Computed properties of Cs5HBrF3 (Cm)

Cs5HBrF3 was derived from Cs5HF4 (C2/m) by replacing 25% of the F by Br in an ordered pattern.

The geometry is from r2SCAN (our DFT code, 500 eV cutoff) under symmetry constraints. Single-point runs followed with the hybrid HSE06 (VASP). Values from PBEsol (our DFT code) follow a separate relaxation.

Computing times, on virtual CPUs of a shared AMD EPYC server
Method | k-points | One run
r2SCAN (our DFT code) | 6×6×6 | 2.7 min on 1 CPU
PBEsol (our DFT code) | 6×6×6 | 1.9 min on 1 CPU
r2SCAN+D3(BJ)-ATM+SOC (our DFT code) | 6×6×6 | 3.5 min on 2 CPUs
DD-RSH-CAM+SOC (our DFT code) | 4×4×4 | 8.1 min on 8 CPUs
HSE06 (VASP) | 4×4×4 | not given
One run is the wall time to compute the 10-atom cell from scratch, at fixed geometry with those k-points, plus any analysis of its bands, orbitals and charges, which differs between methods. One run of DD-RSH-CAM+SOC (our DFT code) leaves out the run for its permittivity. Semilocal runs correct the energies, forces and stresses of HSE06 (VASP) for a coarse k-mesh, and a single run's time leaves them out.

The formation energy's elemental references include the Br2 molecule. The HSE06 k-mesh is coarse, which can put its gap about 0.05 eV off.

data_Cs5HBrF3
_symmetry_space_group_name_H-M 'Cm'
_symmetry_Int_Tables_number 8
_cell_length_a 14.514
_cell_length_b 4.436
_cell_length_c 11.39
_cell_angle_alpha 90
_cell_angle_beta 118.41
_cell_angle_gamma 90
loop_
_atom_site_label
_atom_site_fract_x
_atom_site_fract_y
_atom_site_fract_z
H1 0.0022 0 0.4777
Br1 0.7982 0 0.7027
F1 0.2064 0 0.2938
F2 0.6087 0 0.9409
F3 0.3956 0 0.1039
Cs1 0.0086 0 0.0266
Cs2 0.8005 0 0.1939
Cs3 0.1845 0 0.8395
Cs4 0.5957 0 0.3672
Cs5 0.3996 0 0.5539

At 0 K, r2SCAN finds no imaginary vibration at the zone centre, though PBEsol finds a vibration that is very soft or unstable. Its r2SCAN energy of mixing from Cs5HF4 and Cs5HBr4 in the C2/m structure is +34 meV/atom.

Method | Band gap (eV) | Formation energy (eV/atom) | Volume per atom (Å³) | Mean static permittivity
r2SCAN | 3.81 | −2.154 | 32.25 | 9.7
HSE06 | 4.44 | n/a | n/a | n/a
PBEsol | 3.32 | −1.985 | 31.26 | n/a

In r2SCAN the gap is indirect; the valence edge is mainly H s; the conduction edge is mainly Cs s and Cs d. The hybrid DD-RSH-CAM+SOC in our DFT code disagrees on the band gap, giving 6.44 eV.